Relaxed structures: ZnSnO3

In ZnSnO3, one Zn atom in 8 was replaced by Ga or Sb. All runs used one cell of 40 atoms, in which the atoms and the lattice relaxed.

Ga substituting for Zn in ZnSnO3 (R3c), 1 in 8, relaxed in PBE (VASP):
{"group": "R3", "cell": {"a": 10.719, "c": 14.309}, "sites": [["Ga", "3a", 0, 0, 0.703], ["O", "9b", 0.0157, 0.6799, 0.9276], ["O", "9b", 0.0159, 0.834, 0.4297], ["O", "9b", 0.0168, 0.1799, 0.931], ["O", "9b", 0.0211, 0.3367, 0.4322], ["O", "9b", 0.1491, 0.0073, 0.5989], ["O", "9b", 0.1559, 0.1486, 0.0962], ["O", "9b", 0.1613, 0.4822, 0.9297], ["O", "9b", 0.1687, 0.6739, 0.4242], ["Sn", "3a", 0, 0, 0.4916], ["Sn", "3a", 0, 0, 0.9989], ["Sn", "9b", 0.0021, 0.5001, 0.4986], ["Sn", "9b", 0.0023, 0.5031, 0.9981], ["Zn", "3a", 0, 0, 0.2143], ["Zn", "9b", 0.0033, 0.4992, 0.219], ["Zn", "9b", 0.0034, 0.4993, 0.716]]}

Sb substituting for Zn in ZnSnO3 (R3c), 1 in 8, relaxed in PBE (VASP):
{"group": "R3", "cell": {"a": 10.857, "c": 14.313}, "sites": [["O", "9b", 0.0144, 0.8391, 0.4312], ["O", "9b", 0.0152, 0.1768, 0.9236], ["O", "9b", 0.0161, 0.3361, 0.4281], ["O", "9b", 0.0229, 0.681, 0.9304], ["O", "9b", 0.1409, 0.6799, 0.4295], ["O", "9b", 0.1518, 0.1461, 0.0939], ["O", "9b", 0.1524, 0.0067, 0.6006], ["O", "9b", 0.1648, 0.486, 0.9279], ["Sb", "3a", 0, 0, 0.7181], ["Sn", "3a", 0, 0, 0.4953], ["Sn", "3a", 0, 0, 0.9945], ["Sn", "9b", 0.0108, 0.5057, 0.9984], ["Sn", "9b", 0.1673, 0.3393, 0.8321], ["Zn", "3a", 0, 0, 0.2093], ["Zn", "9b", 0.0005, 0.5051, 0.2178], ["Zn", "9b", 0.0031, 0.5036, 0.7181]]}
